Relaxed structures: Rb2PdPtO4

Biaxial strain was applied to Rb2PdPtO4 in the (100) plane. Positive strain is tensile. Indices refer to the conventional cell of the ordered crystal (Amm2). The atoms and the rest of the lattice relaxed, so that the only stress is the imposed one.

Rb2PdPtO4 (Amm2), relaxed in PBEsol (VASP):
{"group": "Amm2", "cell": {"a": 5.98, "b": 4.838, "c": 11.821}, "sites": [["O", "4c", 0.2451, 0, 0.5865], ["O", "4c", 0.2545, 0, 0.8], ["Pd", "2a", 0, 0, 0.6956], ["Pt", "2b", 0.5, 0, 0.6907], ["Rb", "2a", 0, 0, 0.9998], ["Rb", "2b", 0.5, 0, 0.3879]]}

Rb2PdPtO4 (Amm2), relaxed in LDA (SIESTA):
{"group": "Amm2", "cell": {"a": 5.944, "b": 4.486, "c": 11.784}, "sites": [["O", "4c", 0.2444, 0, 0.5866], ["O", "4c", 0.2561, 0, 0.7997], ["Pd", "2a", 0, 0, 0.6962], ["Pt", "2b", 0.5, 0, 0.6899], ["Rb", "2a", 0, 0, 0.9948], ["Rb", "2b", 0.5, 0, 0.3933]]}

Rb2PdPtO4 (Amm2), -2.4% biaxial strain in the (100) plane, relaxed in r2SCAN (VASP):
{"group": "Amm2", "cell": {"a": 6.029, "b": 4.657, "c": 11.758}, "sites": [["O", "4c", 0.2441, 0, 0.586], ["O", "4c", 0.2562, 0, 0.8004], ["Pd", "2a", 0, 0, 0.6963], ["Pt", "2b", 0.5, 0, 0.6899], ["Rb", "2a", 0, 0, 0.9969], ["Rb", "2b", 0.5, 0, 0.391]]}

Rb2PdPtO4 (Amm2), -2.4% biaxial strain in the (100) plane, relaxed in PBEsol (VASP):
{"group": "Amm2", "cell": {"a": 6.016, "b": 4.722, "c": 11.537}, "sites": [["O", "4c", 0.244, 0, 0.5849], ["O", "4c", 0.2555, 0, 0.8015], ["Pd", "2a", 0, 0, 0.6963], ["Pt", "2b", 0.5, 0, 0.6899], ["Rb", "2a", 0, 0, 0.9993], ["Rb", "2b", 0.5, 0, 0.3886]]}

Rb2PdPtO4 (Amm2), -2.4% biaxial strain in the (100) plane, relaxed in LDA (SIESTA):
{"group": "Amm2", "cell": {"a": 5.991, "b": 4.379, "c": 11.501}, "sites": [["O", "4c", 0.2433, 0, 0.5854], ["O", "4c", 0.2571, 0, 0.8009], ["Pd", "2a", 0, 0, 0.6969], ["Pt", "2b", 0.5, 0, 0.6891], ["Rb", "2a", 0, 0, 0.9936], ["Rb", "2b", 0.5, 0, 0.3947]]}

Rb2PdPtO4 (Amm2), -1.2% biaxial strain in the (100) plane, relaxed in r2SCAN (VASP):
{"group": "Amm2", "cell": {"a": 6.009, "b": 4.715, "c": 11.902}, "sites": [["O", "4c", 0.2446, 0, 0.5867], ["O", "4c", 0.2557, 0, 0.7997], ["Pd", "2a", 0, 0, 0.696], ["Pt", "2b", 0.5, 0, 0.6902], ["Rb", "2a", 0, 0, 0.9972], ["Rb", "2b", 0.5, 0, 0.3906]]}

Rb2PdPtO4 (Amm2), -1.2% biaxial strain in the (100) plane, relaxed in PBEsol (VASP):
{"group": "Amm2", "cell": {"a": 5.997, "b": 4.78, "c": 11.679}, "sites": [["O", "4c", 0.2446, 0, 0.5857], ["O", "4c", 0.255, 0, 0.8008], ["Pd", "2a", 0, 0, 0.6959], ["Pt", "2b", 0.5, 0, 0.6903], ["Rb", "2a", 0, 0, 0.9995], ["Rb", "2b", 0.5, 0, 0.3883]]}

Rb2PdPtO4 (Amm2), -1.2% biaxial strain in the (100) plane, relaxed in LDA (SIESTA):
{"group": "Amm2", "cell": {"a": 5.966, "b": 4.433, "c": 11.642}, "sites": [["O", "4c", 0.2438, 0, 0.586], ["O", "4c", 0.2566, 0, 0.8004], ["Pd", "2a", 0, 0, 0.6966], ["Pt", "2b", 0.5, 0, 0.6896], ["Rb", "2a", 0, 0, 0.9941], ["Rb", "2b", 0.5, 0, 0.3939]]}

Rb2PdPtO4 (Amm2), +1.2% biaxial strain in the (100) plane, relaxed in r2SCAN (VASP):
{"group": "Amm2", "cell": {"a": 5.974, "b": 4.829, "c": 12.192}, "sites": [["O", "4c", 0.2457, 0, 0.5882], ["O", "4c", 0.2548, 0, 0.7983], ["Pd", "2a", 0, 0, 0.6955], ["Pt", "2b", 0.5, 0, 0.6909], ["Rb", "2a", 0, 0, 0.998], ["Rb", "2b", 0.5, 0, 0.3895]]}

Rb2PdPtO4 (Amm2), +1.2% biaxial strain in the (100) plane, relaxed in PBEsol (VASP):
{"group": "Amm2", "cell": {"a": 5.964, "b": 4.896, "c": 11.962}, "sites": [["O", "4c", 0.2456, 0, 0.5873], ["O", "4c", 0.254, 0, 0.7993], ["Pd", "2a", 0, 0, 0.6953], ["Pt", "2b", 0.5, 0, 0.691], ["Rb", "2a", 0, 0, 0], ["Rb", "2b", 0.5, 0, 0.3875]]}

Rb2PdPtO4 (Amm2), +1.2% biaxial strain in the (100) plane, relaxed in LDA (SIESTA):
{"group": "Amm2", "cell": {"a": 5.922, "b": 4.54, "c": 11.925}, "sites": [["O", "4c", 0.2449, 0, 0.5873], ["O", "4c", 0.2556, 0, 0.7991], ["Pd", "2a", 0, 0, 0.6959], ["Pt", "2b", 0.5, 0, 0.6903], ["Rb", "2a", 0, 0, 0.9955], ["Rb", "2b", 0.5, 0, 0.3924]]}

Rb2PdPtO4 (Amm2), +2.4% biaxial strain in the (100) plane, relaxed in r2SCAN (VASP):
{"group": "Amm2", "cell": {"a": 5.958, "b": 4.886, "c": 12.336}, "sites": [["O", "4c", 0.2462, 0, 0.589], ["O", "4c", 0.2544, 0, 0.7975], ["Pd", "2a", 0, 0, 0.6952], ["Pt", "2b", 0.5, 0, 0.6912], ["Rb", "2a", 0, 0, 0.9985], ["Rb", "2b", 0.5, 0, 0.3889]]}

Rb2PdPtO4 (Amm2), +2.4% biaxial strain in the (100) plane, relaxed in PBEsol (VASP):
{"group": "Amm2", "cell": {"a": 5.949, "b": 4.954, "c": 12.104}, "sites": [["O", "4c", 0.2461, 0, 0.5881], ["O", "4c", 0.2536, 0, 0.7985], ["Pd", "2a", 0, 0, 0.6951], ["Pt", "2b", 0.5, 0, 0.6913], ["Rb", "2a", 0, 0, 0.0004], ["Rb", "2b", 0.5, 0, 0.387]]}

Rb2PdPtO4 (Amm2), +2.4% biaxial strain in the (100) plane, relaxed in LDA (SIESTA):
{"group": "Amm2", "cell": {"a": 5.902, "b": 4.594, "c": 12.067}, "sites": [["O", "4c", 0.2455, 0, 0.5879], ["O", "4c", 0.2551, 0, 0.7984], ["Pd", "2a", 0, 0, 0.6956], ["Pt", "2b", 0.5, 0, 0.6906], ["Rb", "2a", 0, 0, 0.9966], ["Rb", "2b", 0.5, 0, 0.3916]]}

Rb2PdPtO4 (Amm2), +2.4% biaxial strain in the (100) plane, other dimensions held, relaxed in r2SCAN (VASP):
{"group": "Amm2", "cell": {"a": 5.99, "b": 4.886, "c": 12.336}, "sites": [["O", "4c", 0.2462, 0, 0.5895], ["O", "4c", 0.2544, 0, 0.797], ["Pd", "2a", 0, 0, 0.6952], ["Pt", "2b", 0.5, 0, 0.6912], ["Rb", "2a", 0, 0, 0.9982], ["Rb", "2b", 0.5, 0, 0.3893]]}

Rb2PdPtO4 (Amm2), +2.4% biaxial strain in the (100) plane, other dimensions held, relaxed in PBEsol (VASP):
{"group": "Amm2", "cell": {"a": 5.98, "b": 4.954, "c": 12.104}, "sites": [["O", "4c", 0.2463, 0, 0.5885], ["O", "4c", 0.2537, 0, 0.798], ["Pd", "2a", 0, 0, 0.6951], ["Pt", "2b", 0.5, 0, 0.6913], ["Rb", "2a", 0, 0, 0], ["Rb", "2b", 0.5, 0, 0.3874]]}

Rb2PdPtO4 (Amm2), +2.4% biaxial strain in the (100) plane, other dimensions held, relaxed in LDA (SIESTA):
{"group": "Amm2", "cell": {"a": 5.944, "b": 4.594, "c": 12.067}, "sites": [["O", "4c", 0.2456, 0, 0.5886], ["O", "4c", 0.2551, 0, 0.7978], ["Pd", "2a", 0, 0, 0.6956], ["Pt", "2b", 0.5, 0, 0.6906], ["Rb", "2a", 0, 0, 0.9961], ["Rb", "2b", 0.5, 0, 0.3919]]}
